Relaxed structures: BaGaTaO5

In BaGaTaO5, a fraction x of the Ta atoms was replaced by Nb. Every composition used one cell of 16 atoms with 2 of these sites, and the atoms and the lattice relaxed.

Ba2Ga2TaNbO10 (P-1), relaxed in PBEsol:
{"group": "P-1", "cell": {"a": 5.882, "b": 5.891, "c": 7.552, "alpha": 104.11, "beta": 104.17, "gamma": 106.22}, "sites": [["Ba", "2i", 0.3306, 0.6695, 0.2517], ["Ga", "2i", 0.3115, 0.6894, 0.7508], ["Nb", "1b", 0, 0, 0.5], ["O", "2i", 0.0554, 0.9466, 0.2508], ["O", "2i", 0.1088, 0.7131, 0.9029], ["O", "2i", 0.2262, 0.359, 0.594], ["O", "2i", 0.2881, 0.8921, 0.5989], ["O", "2i", 0.3582, 0.2279, 0.0929], ["Ta", "1a", 0, 0, 0]]}

BaGaNbO5 (C2/c), relaxed in PBEsol:
{"group": "C2/c", "cell": {"a": 7.066, "b": 9.415, "c": 7.55, "beta": 113.99}, "sites": [["Ba", "4e", 0, 0.3304, 0.75], ["Ga", "4e", 0, 0.311, 0.25], ["Nb", "4a", 0, 0, 0], ["O", "4e", 0, 0.0541, 0.75], ["O", "8f", 0.0896, 0.1981, 0.098], ["O", "8f", 0.2074, 0.4342, 0.4065]]}
